Relaxed structures: LiLa2AuO2Se2

Biaxial strain was applied to LiLa2AuO2Se2 in the (001) plane. Positive strain is tensile. The atoms and the rest of the lattice relaxed, so that the only stress is the imposed one.

LiLa2AuO2Se2 (P-4m2), relaxed in LDA (VASP):
{"group": "P-4m2", "cell": {"a": 4.053, "c": 8.823}, "sites": [["Au", "1b", 0.5, 0.5, 0], ["La", "2g", 0, 0.5, 0.364], ["Li", "1a", 0, 0, 0], ["O", "1c", 0.5, 0.5, 0.5], ["O", "1d", 0, 0, 0.5], ["Se", "2g", 0, 0.5, 0.8133]]}

LiLa2AuO2Se2 (P-4m2), relaxed in r2SCAN+D3(BJ)-ATM (our DFT code):
{"group": "P-4m2", "cell": {"a": 4.111, "c": 9.043}, "sites": [["Au", "1b", 0.5, 0.5, 0], ["La", "2g", 0, 0.5, 0.3663], ["Li", "1a", 0, 0, 0], ["O", "1c", 0.5, 0.5, 0.5], ["O", "1d", 0, 0, 0.5], ["Se", "2g", 0, 0.5, 0.8151]]}

LiLa2AuO2Se2 (P-4m2), relaxed in vdW-DF-C09 (SIESTA):
{"group": "P-4m2", "cell": {"a": 4.105, "c": 9.005}, "sites": [["Au", "1b", 0.5, 0.5, 0], ["La", "2g", 0, 0.5, 0.3653], ["Li", "1a", 0, 0, 0], ["O", "1c", 0.5, 0.5, 0.5], ["O", "1d", 0, 0, 0.5], ["Se", "2g", 0, 0.5, 0.8083]]}

LiLa2AuO2Se2 (P-4m2), +0.8% biaxial strain in the (001) plane, relaxed in r2SCAN (our DFT code):
{"group": "P-4m2", "cell": {"a": 4.157, "c": 9.028}, "sites": [["Au", "1b", 0.5, 0.5, 0], ["La", "2g", 0, 0.5, 0.3679], ["Li", "1a", 0, 0, 0], ["O", "1c", 0.5, 0.5, 0.5], ["O", "1d", 0, 0, 0.5], ["Se", "2g", 0, 0.5, 0.8156]]}

LiLa2AuO2Se2 (P-4m2), +0.8% biaxial strain in the (001) plane, relaxed in PBEsol (our DFT code):
{"group": "P-4m2", "cell": {"a": 4.117, "c": 8.846}, "sites": [["Au", "1b", 0.5, 0.5, 0], ["La", "2g", 0, 0.5, 0.3658], ["Li", "1a", 0, 0, 0], ["O", "1c", 0.5, 0.5, 0.5], ["O", "1d", 0, 0, 0.5], ["Se", "2g", 0, 0.5, 0.8138]]}

LiLa2AuO2Se2 (P-4m2), +0.8% biaxial strain in the (001) plane, relaxed in LDA (VASP):
{"group": "P-4m2", "cell": {"a": 4.085, "c": 8.736}, "sites": [["Au", "1b", 0.5, 0.5, 0], ["La", "2g", 0, 0.5, 0.3645], ["Li", "1a", 0, 0, 0], ["O", "1c", 0.5, 0.5, 0.5], ["O", "1d", 0, 0, 0.5], ["Se", "2g", 0, 0.5, 0.8134]]}

LiLa2AuO2Se2 (P-4m2), +0.8% biaxial strain in the (001) plane, relaxed in r2SCAN+D3(BJ)-ATM (our DFT code):
{"group": "P-4m2", "cell": {"a": 4.144, "c": 8.959}, "sites": [["Au", "1b", 0.5, 0.5, 0], ["La", "2g", 0, 0.5, 0.3668], ["Li", "1a", 0, 0, 0], ["O", "1c", 0.5, 0.5, 0.5], ["O", "1d", 0, 0, 0.5], ["Se", "2g", 0, 0.5, 0.8153]]}

LiLa2AuO2Se2 (P-4m2), +0.8% biaxial strain in the (001) plane, relaxed in TM (VASP):
{"group": "P-4m2", "cell": {"a": 4.144, "c": 8.829}, "sites": [["Au", "1b", 0.5, 0.5, 0], ["La", "2g", 0, 0.5, 0.3648], ["Li", "1a", 0, 0, 0], ["O", "1c", 0.5, 0.5, 0.5], ["O", "1d", 0, 0, 0.5], ["Se", "2g", 0, 0.5, 0.8134]]}

LiLa2AuO2Se2 (P-4m2), +0.8% biaxial strain in the (001) plane, relaxed in vdW-DF-C09 (SIESTA):
{"group": "P-4m2", "cell": {"a": 4.138, "c": 8.912}, "sites": [["Au", "1b", 0.5, 0.5, 0], ["La", "2g", 0, 0.5, 0.3655], ["Li", "1a", 0, 0, 0], ["O", "1c", 0.5, 0.5, 0.5], ["O", "1d", 0, 0, 0.5], ["Se", "2g", 0, 0.5, 0.8083]]}

LiLa2AuO2Se2 (P-4m2), +1.6% biaxial strain in the (001) plane, relaxed in r2SCAN (our DFT code):
{"group": "P-4m2", "cell": {"a": 4.19, "c": 8.945}, "sites": [["Au", "1b", 0.5, 0.5, 0], ["La", "2g", 0, 0.5, 0.3685], ["Li", "1a", 0, 0, 0], ["O", "1c", 0.5, 0.5, 0.5], ["O", "1d", 0, 0, 0.5], ["Se", "2g", 0, 0.5, 0.8158]]}

LiLa2AuO2Se2 (P-4m2), +1.6% biaxial strain in the (001) plane, relaxed in PBEsol (our DFT code):
{"group": "P-4m2", "cell": {"a": 4.15, "c": 8.761}, "sites": [["Au", "1b", 0.5, 0.5, 0], ["La", "2g", 0, 0.5, 0.3664], ["Li", "1a", 0, 0, 0], ["O", "1c", 0.5, 0.5, 0.5], ["O", "1d", 0, 0, 0.5], ["Se", "2g", 0, 0.5, 0.8139]]}

LiLa2AuO2Se2 (P-4m2), +1.6% biaxial strain in the (001) plane, relaxed in LDA (VASP):
{"group": "P-4m2", "cell": {"a": 4.118, "c": 8.648}, "sites": [["Au", "1b", 0.5, 0.5, 0], ["La", "2g", 0, 0.5, 0.365], ["Li", "1a", 0, 0, 0], ["O", "1c", 0.5, 0.5, 0.5], ["O", "1d", 0, 0, 0.5], ["Se", "2g", 0, 0.5, 0.8134]]}

LiLa2AuO2Se2 (P-4m2), +1.6% biaxial strain in the (001) plane, relaxed in r2SCAN+D3(BJ)-ATM (our DFT code):
{"group": "P-4m2", "cell": {"a": 4.177, "c": 8.874}, "sites": [["Au", "1b", 0.5, 0.5, 0], ["La", "2g", 0, 0.5, 0.3673], ["Li", "1a", 0, 0, 0], ["O", "1c", 0.5, 0.5, 0.5], ["O", "1d", 0, 0, 0.5], ["Se", "2g", 0, 0.5, 0.8155]]}

LiLa2AuO2Se2 (P-4m2), +1.6% biaxial strain in the (001) plane, relaxed in TM (VASP):
{"group": "P-4m2", "cell": {"a": 4.177, "c": 8.741}, "sites": [["Au", "1b", 0.5, 0.5, 0], ["La", "2g", 0, 0.5, 0.3653], ["Li", "1a", 0, 0, 0], ["O", "1c", 0.5, 0.5, 0.5], ["O", "1d", 0, 0, 0.5], ["Se", "2g", 0, 0.5, 0.8135]]}

LiLa2AuO2Se2 (P-4m2), +1.6% biaxial strain in the (001) plane, relaxed in vdW-DF-C09 (SIESTA):
{"group": "P-4m2", "cell": {"a": 4.17, "c": 8.82}, "sites": [["Au", "1b", 0.5, 0.5, 0], ["La", "2g", 0, 0.5, 0.3659], ["Li", "1a", 0, 0, 0], ["O", "1c", 0.5, 0.5, 0.5], ["O", "1d", 0, 0, 0.5], ["Se", "2g", 0, 0.5, 0.8083]]}

LiLa2AuO2Se2 (P-4m2), +2.4% biaxial strain in the (001) plane, relaxed in r2SCAN (our DFT code):
{"group": "P-4m2", "cell": {"a": 4.223, "c": 8.86}, "sites": [["Au", "1b", 0.5, 0.5, 0], ["La", "2g", 0, 0.5, 0.3691], ["Li", "1a", 0, 0, 0], ["O", "1c", 0.5, 0.5, 0.5], ["O", "1d", 0, 0, 0.5], ["Se", "2g", 0, 0.5, 0.816]]}

LiLa2AuO2Se2 (P-4m2), +2.4% biaxial strain in the (001) plane, relaxed in PBEsol (our DFT code):
{"group": "P-4m2", "cell": {"a": 4.183, "c": 8.675}, "sites": [["Au", "1b", 0.5, 0.5, 0], ["La", "2g", 0, 0.5, 0.367], ["Li", "1a", 0, 0, 0], ["O", "1c", 0.5, 0.5, 0.5], ["O", "1d", 0, 0, 0.5], ["Se", "2g", 0, 0.5, 0.8141]]}

LiLa2AuO2Se2 (P-4m2), +2.4% biaxial strain in the (001) plane, relaxed in LDA (VASP):
{"group": "P-4m2", "cell": {"a": 4.15, "c": 8.56}, "sites": [["Au", "1b", 0.5, 0.5, 0], ["La", "2g", 0, 0.5, 0.3656], ["Li", "1a", 0, 0, 0], ["O", "1c", 0.5, 0.5, 0.5], ["O", "1d", 0, 0, 0.5], ["Se", "2g", 0, 0.5, 0.8135]]}

LiLa2AuO2Se2 (P-4m2), +2.4% biaxial strain in the (001) plane, relaxed in r2SCAN+D3(BJ)-ATM (our DFT code):
{"group": "P-4m2", "cell": {"a": 4.209, "c": 8.788}, "sites": [["Au", "1b", 0.5, 0.5, 0], ["La", "2g", 0, 0.5, 0.3679], ["Li", "1a", 0, 0, 0], ["O", "1c", 0.5, 0.5, 0.5], ["O", "1d", 0, 0, 0.5], ["Se", "2g", 0, 0.5, 0.8157]]}

LiLa2AuO2Se2 (P-4m2), +2.4% biaxial strain in the (001) plane, relaxed in TM (VASP):
{"group": "P-4m2", "cell": {"a": 4.21, "c": 8.65}, "sites": [["Au", "1b", 0.5, 0.5, 0], ["La", "2g", 0, 0.5, 0.3659], ["Li", "1a", 0, 0, 0], ["O", "1c", 0.5, 0.5, 0.5], ["O", "1d", 0, 0, 0.5], ["Se", "2g", 0, 0.5, 0.8136]]}

LiLa2AuO2Se2 (P-4m2), +2.4% biaxial strain in the (001) plane, relaxed in vdW-DF-C09 (SIESTA):
{"group": "P-4m2", "cell": {"a": 4.203, "c": 8.732}, "sites": [["Au", "1b", 0.5, 0.5, 0], ["La", "2g", 0, 0.5, 0.3665], ["Li", "1a", 0, 0, 0], ["O", "1c", 0.5, 0.5, 0.5], ["O", "1d", 0, 0, 0.5], ["Se", "2g", 0, 0.5, 0.8083]]}

LiLa2AuO2Se2 (P-4m2), +2.4% biaxial strain in the (001) plane, other dimensions held, relaxed in r2SCAN (our DFT code):
{"group": "P-4m2", "cell": {"a": 4.223, "c": 9.111}, "sites": [["Au", "1b", 0.5, 0.5, 0], ["La", "2g", 0, 0.5, 0.3712], ["Li", "1a", 0, 0, 0], ["O", "1c", 0.5, 0.5, 0.5], ["O", "1d", 0, 0, 0.5], ["Se", "2g", 0, 0.5, 0.8168]]}

LiLa2AuO2Se2 (P-4m2), +2.4% biaxial strain in the (001) plane, other dimensions held, relaxed in PBEsol (our DFT code):
{"group": "P-4m2", "cell": {"a": 4.183, "c": 8.931}, "sites": [["Au", "1b", 0.5, 0.5, 0], ["La", "2g", 0, 0.5, 0.3693], ["Li", "1a", 0, 0, 0], ["O", "1c", 0.5, 0.5, 0.5], ["O", "1d", 0, 0, 0.5], ["Se", "2g", 0, 0.5, 0.8153]]}

LiLa2AuO2Se2 (P-4m2), +2.4% biaxial strain in the (001) plane, other dimensions held, relaxed in LDA (VASP):
{"group": "P-4m2", "cell": {"a": 4.15, "c": 8.823}, "sites": [["Au", "1b", 0.5, 0.5, 0], ["La", "2g", 0, 0.5, 0.3679], ["Li", "1a", 0, 0, 0], ["O", "1c", 0.5, 0.5, 0.5], ["O", "1d", 0, 0, 0.5], ["Se", "2g", 0, 0.5, 0.8149]]}

LiLa2AuO2Se2 (P-4m2), +2.4% biaxial strain in the (001) plane, other dimensions held, relaxed in r2SCAN+D3(BJ)-ATM (our DFT code):
{"group": "P-4m2", "cell": {"a": 4.209, "c": 9.042}, "sites": [["Au", "1b", 0.5, 0.5, 0], ["La", "2g", 0, 0.5, 0.37], ["Li", "1a", 0, 0, 0], ["O", "1c", 0.5, 0.5, 0.5], ["O", "1d", 0, 0, 0.5], ["Se", "2g", 0, 0.5, 0.8165]]}

LiLa2AuO2Se2 (P-4m2), +2.4% biaxial strain in the (001) plane, other dimensions held, relaxed in TM (VASP):
{"group": "P-4m2", "cell": {"a": 4.21, "c": 8.917}, "sites": [["Au", "1b", 0.5, 0.5, 0], ["La", "2g", 0, 0.5, 0.3682], ["Li", "1a", 0, 0, 0], ["O", "1c", 0.5, 0.5, 0.5], ["O", "1d", 0, 0, 0.5], ["Se", "2g", 0, 0.5, 0.8147]]}

LiLa2AuO2Se2 (P-4m2), +2.4% biaxial strain in the (001) plane, other dimensions held, relaxed in vdW-DF-C09 (SIESTA):
{"group": "P-4m2", "cell": {"a": 4.203, "c": 9.005}, "sites": [["Au", "1b", 0.5, 0.5, 0], ["La", "2g", 0, 0.5, 0.3688], ["Li", "1a", 0, 0, 0], ["O", "1c", 0.5, 0.5, 0.5], ["O", "1d", 0, 0, 0.5], ["Se", "2g", 0, 0.5, 0.8094]]}
